Relaxed structures: HfO2

The outermost plane of O on both faces of a (100) film of HfO2 was replaced by S or Se. The film has 18 atoms in its cell. They relaxed, at the in-plane lattice that an earlier step gave it.

A (100) film of HfO2, about 8 Å thick, relaxed in PBEsol (VASP):
18
Lattice="5.0183 0 0 0 5.0404 0 0 0 20.6503" pbc="T T F"
O 2.544 0.111 6.701
O 4.985 2.87 6.701
Hf 3.764 1.491 7.455
Hf 1.255 4.011 7.74
O 0.1 0.486 8.451
O 2.41 2.494 8.451
O 0.077 3.028 9.433
O 2.432 4.992 9.434
Hf 1.255 1.49 10.07
Hf 3.764 4.01 10.58
O 4.941 0.508 11.217
O 2.587 2.472 11.217
O 4.919 3.006 12.199
O 2.609 5.015 12.199
Hf 3.763 1.49 12.91
Hf 1.254 4.011 13.196
O 0.033 0.35 13.949
O 2.475 2.631 13.949

A (100) film of HfO2, about 8 Å thick, with S for the outermost O, relaxed in PBEsol (VASP):
18
Lattice="5.0183 0 0 0 5.0404 0 0 0 20.2958" pbc="T T F"
S 2.509 0.229 6.01
S 5.017 2.75 6.01
Hf 3.762 1.49 7.62
Hf 1.253 4.01 7.62
O 0 0.231 8.561
O 2.507 2.75 8.561
O 2.509 0.23 9.151
O 5.017 2.751 9.151
Hf 1.255 1.492 10.147
Hf 3.764 4.012 10.149
O 0.002 0.23 11.144
O 2.509 2.75 11.144
O 2.511 0.23 11.735
O 0 2.751 11.735
Hf 3.765 1.49 12.676
Hf 1.256 4.01 12.676
S 0.001 0.23 14.286
S 2.509 2.75 14.286

A (100) film of HfO2, about 8 Å thick, with Se for the outermost O, relaxed in PBEsol (VASP):
18
Lattice="5.0183 0 0 0 5.0404 0 0 0 20.2958" pbc="T T F"
Se 2.515 0.225 5.859
Se 0.007 2.745 5.859
Hf 3.764 1.491 7.646
Hf 1.255 4.012 7.646
O 0 0.232 8.595
O 2.51 2.752 8.595
O 2.509 0.232 9.133
O 0 2.752 9.133
Hf 1.255 1.492 10.148
Hf 3.764 4.012 10.148
O 0 0.232 11.163
O 2.509 2.752 11.163
O 2.509 0.232 11.701
O 0 2.752 11.701
Hf 3.763 1.491 12.65
Hf 1.254 4.012 12.65
Se 5.012 0.225 14.437
Se 2.503 2.746 14.437
